Relaxed structures: SrMgIrO6

Films of SrMgIrO6 with (11-20) faces were cut to different thicknesses. Each has the bulk's composition, and bare surfaces. The in-plane lattice was held at the bulk's, and all atoms relaxed.

SrMgIrO6 (P312), relaxed in PBEsol:
{"group": "P312", "cell": {"a": 5.202, "c": 5.269}, "sites": [["Ir", "1f", "2/3", "1/3", 0.5], ["Mg", "1d", "1/3", "2/3", 0.5], ["O", "6l", 0.3839, 0.0267, 0.7013], ["Sr", "1a", 0, 0, 0]]}

The (11-20) surface of SrMgIrO6 (P312), 5.2 Å film, relaxed in r2SCAN:
18
Lattice="5.295 0 0 0 9.0187 0 0 0 17.7367" pbc="T T F"
O 2.832 7.114 5.729
Ir 2.731 7.556 7.382
O 1.441 8.887 7.443
O 3.897 8.997 7.518
O 1.498 6.258 7.895
O 4.08 6.485 8.144
Mg 2.616 1.381 8.17
O 2.757 3.366 8.166
Sr 5.289 4.069 8.272
Sr 0.006 8.579 9.464
O 1.215 1.976 9.593
Mg 2.679 5.89 9.567
O 2.538 7.875 9.571
O 3.797 1.749 9.842
O 1.398 4.487 10.219
O 3.854 4.378 10.294
Ir 2.564 3.046 10.355
O 2.463 2.605 12.008

The (11-20) surface of SrMgIrO6 (P312), 5.2 Å film, relaxed in PBEsol:
18
Lattice="5.269 0 0 0 9.0094 0 0 0 17.7367" pbc="T T F"
O 2.841 7.078 5.752
Ir 2.73 7.541 7.407
O 1.423 8.86 7.432
O 3.886 8.996 7.502
O 1.515 6.207 7.891
Mg 2.595 1.386 8.139
O 2.771 3.377 8.181
O 4.098 6.507 8.196
Sr 0.002 4.104 8.297
Sr 5.267 8.609 9.44
O 1.171 2.003 9.541
Mg 2.674 5.891 9.598
O 2.498 7.881 9.556
O 3.754 1.702 9.846
O 1.383 4.492 10.235
Ir 2.539 3.037 10.329
O 3.846 4.355 10.305
O 2.427 2.573 11.985

The (11-20) surface of SrMgIrO6 (P312), 7.8 Å film, relaxed in r2SCAN:
27
Lattice="5.295 0 0 0 9.0187 0 0 0 20.3375" pbc="T T F"
O 1.804 6.747 6.165
O 3.824 8.607 7.119
O 3.418 3.216 7.317
Ir 2.396 7.497 7.564
Mg 3.166 1.305 7.762
O 1.612 0.079 8.065
O 2.248 3.109 8.205
Sr 0.074 4.684 8.174
O 3.695 6.571 8.504
O 1.312 6.785 8.957
O 3.868 1.551 9.628
O 3.935 4.299 10.012
Ir 2.648 2.895 10.169
Mg 2.648 5.861 10.169
Sr 0 8.608 10.169
O 1.36 4.299 10.326
O 1.427 1.551 10.709
O 3.983 6.785 11.38
O 1.6 6.571 11.834
O 3.047 3.109 12.132
Sr 5.221 4.684 12.163
O 3.683 0.079 12.273
Mg 2.129 1.305 12.576
Ir 2.899 7.497 12.774
O 1.877 3.216 13.02
O 1.471 8.607 13.218
O 3.491 6.747 14.173

The (11-20) surface of SrMgIrO6 (P312), 7.8 Å film, relaxed in PBEsol:
27
Lattice="5.269 0 0 0 9.0094 0 0 0 20.3375" pbc="T T F"
O 1.715 6.744 6.174
O 3.782 8.575 7.095
O 3.412 3.218 7.33
Ir 2.348 7.488 7.565
Mg 3.16 1.295 7.755
O 1.585 0.089 8.069
O 2.253 3.127 8.217
Sr 0.07 4.693 8.198
O 3.648 6.527 8.469
O 1.276 6.794 8.979
O 3.851 1.536 9.625
O 3.931 4.294 10.018
Ir 2.634 2.89 10.169
Mg 2.634 5.852 10.169
Sr 0 8.632 10.169
O 1.338 4.294 10.319
O 1.418 1.536 10.713
O 3.993 6.794 11.359
O 1.621 6.527 11.868
O 3.016 3.127 12.12
Sr 5.199 4.693 12.139
O 3.684 0.089 12.269
Mg 2.109 1.295 12.583
Ir 2.921 7.488 12.772
O 1.857 3.218 13.008
O 1.487 8.575 13.242
O 3.554 6.744 14.164

The (11-20) surface of SrMgIrO6 (P312), 10.4 Å film, relaxed in r2SCAN:
36
Lattice="5.295 0 0 0 9.0187 0 0 0 22.9383" pbc="T T F"
O 3.329 7.042 5.796
Ir 3.097 7.637 7.359
O 4.171 0.144 7.517
O 1.78 8.905 7.586
O 3.438 3.574 7.767
Mg 2.841 1.609 7.894
Sr 0.391 4.488 8.224
O 1.853 6.456 8.163
O 4.22 6.93 8.672
O 1.205 2.288 8.871
O 3.471 4.008 9.181
Sr 0.275 8.955 9.652
O 3.472 1.54 9.829
Mg 2.85 5.935 9.835
Ir 2.285 2.731 10.475
O 1.461 4.352 10.558
O 2.021 7.516 10.87
O 1.252 1.568 11.473
O 4.043 6.078 11.465
O 3.274 3.007 12.068
O 3.834 8.862 12.38
Ir 3.01 7.24 12.463
Mg 2.445 1.425 13.103
O 1.823 6.049 13.109
Sr 5.02 4.446 13.286
O 1.824 8.517 13.758
O 4.09 6.798 14.068
O 1.075 2.42 14.267
Sr 4.904 8.997 14.714
O 3.442 1.946 14.775
Mg 2.454 6.118 15.044
O 1.857 8.084 15.171
O 3.515 4.395 15.352
O 1.124 4.653 15.421
Ir 2.198 3.128 15.58
O 1.966 2.533 17.142

The (11-20) surface of SrMgIrO6 (P312), 10.4 Å film, relaxed in PBEsol:
36
Lattice="5.269 0 0 0 9.0094 0 0 0 22.9383" pbc="T T F"
O 3.26 6.982 5.854
Ir 3.03 7.61 7.413
O 4.127 0.111 7.525
O 1.72 8.886 7.621
O 3.408 3.551 7.783
Mg 2.804 1.585 7.899
O 1.773 6.443 8.214
Sr 0.336 4.504 8.313
O 4.144 6.925 8.739
O 1.175 2.314 8.872
O 3.369 4.002 9.167
Sr 0.229 8.963 9.693
O 3.453 1.518 9.818
Mg 2.745 5.934 9.909
Ir 2.262 2.743 10.457
O 1.398 4.38 10.595
O 1.982 7.564 10.919
O 1.248 1.574 11.463
O 4.021 6.078 11.476
O 3.287 3.06 12.02
O 3.871 8.884 12.344
Ir 3.007 7.248 12.482
Mg 2.524 1.429 13.03
O 1.816 6.022 13.12
Sr 5.04 4.458 13.245
O 1.9 8.507 13.771
O 4.094 6.819 14.066
O 1.125 2.421 14.199
Sr 4.933 9.008 14.625
O 3.496 1.939 14.724
Mg 2.465 6.09 15.04
O 1.861 8.056 15.156
O 3.549 4.381 15.318
O 1.142 4.616 15.414
Ir 2.239 3.105 15.526
O 2.009 2.477 17.084
